Relaxed structures: Th4AsP3

In Th4AsP3, one As atom in 4 was replaced by Si, Ge or Sn. All runs used one cell of 32 atoms, in which the atoms and the lattice relaxed.

Si substituting for As in Th4AsP3 (Im-3m), 1 in 4, relaxed in r2SCAN:
{"group": "Fm-3m", "cell": {"a": 14.322}, "sites": [["As", "4b", 0, 0, 0.5], ["As", "8c", 0.25, 0.25, 0.25], ["P", "24d", 0, 0.25, 0.25], ["P", "24e", 0, 0, 0.2518], ["Si", "4a", 0, 0, 0], ["Th", "32f", 0.1238, 0.1238, 0.1238], ["Th", "32f", 0.1254, 0.1254, 0.3746]]}

Si substituting for As in Th4AsP3 (Im-3m), 1 in 4, relaxed in PBEsol:
{"group": "Fm-3m", "cell": {"a": 14.121}, "sites": [["As", "4b", 0, 0, 0.5], ["As", "8c", 0.25, 0.25, 0.25], ["P", "24d", 0, 0.25, 0.25], ["P", "24e", 0, 0, 0.2513], ["Si", "4a", 0, 0, 0], ["Th", "32f", 0.1241, 0.1241, 0.1241], ["Th", "32f", 0.1253, 0.1253, 0.3747]]}

Ge substituting for As in Th4AsP3 (Im-3m), 1 in 4, relaxed in r2SCAN:
{"group": "Fm-3m", "cell": {"a": 14.331}, "sites": [["As", "4b", 0, 0, 0.5], ["As", "8c", 0.25, 0.25, 0.25], ["Ge", "4a", 0, 0, 0], ["P", "24d", 0, 0.25, 0.25], ["P", "24e", 0, 0, 0.2515], ["Th", "32f", 0.1245, 0.1245, 0.1245], ["Th", "32f", 0.1251, 0.1251, 0.3749]]}

Ge substituting for As in Th4AsP3 (Im-3m), 1 in 4, relaxed in PBEsol:
{"group": "Fm-3m", "cell": {"a": 14.131}, "sites": [["As", "4b", 0, 0, 0.5], ["As", "8c", 0.25, 0.25, 0.25], ["Ge", "4a", 0, 0, 0], ["P", "24d", 0, 0.25, 0.25], ["P", "24e", 0, 0, 0.2511], ["Th", "32f", 0.1247, 0.1247, 0.1247], ["Th", "32f", 0.125, 0.125, 0.375]]}

Sn substituting for As in Th4AsP3 (Im-3m), 1 in 4, relaxed in r2SCAN:
{"group": "Fm-3m", "cell": {"a": 14.395}, "sites": [["As", "4b", 0, 0, 0.5], ["As", "8c", 0.25, 0.25, 0.25], ["P", "24d", 0, 0.25, 0.25], ["P", "24e", 0, 0, 0.2518], ["Sn", "4a", 0, 0, 0], ["Th", "32f", 0.1236, 0.1236, 0.3764], ["Th", "32f", 0.1274, 0.1274, 0.1274]]}

Sn substituting for As in Th4AsP3 (Im-3m), 1 in 4, relaxed in PBEsol:
{"group": "Fm-3m", "cell": {"a": 14.19}, "sites": [["As", "4b", 0, 0, 0.5], ["As", "8c", 0.25, 0.25, 0.25], ["P", "24d", 0, 0.25, 0.25], ["P", "24e", 0, 0, 0.2509], ["Sn", "4a", 0, 0, 0], ["Th", "32f", 0.1237, 0.1237, 0.3763], ["Th", "32f", 0.1275, 0.1275, 0.1275]]}
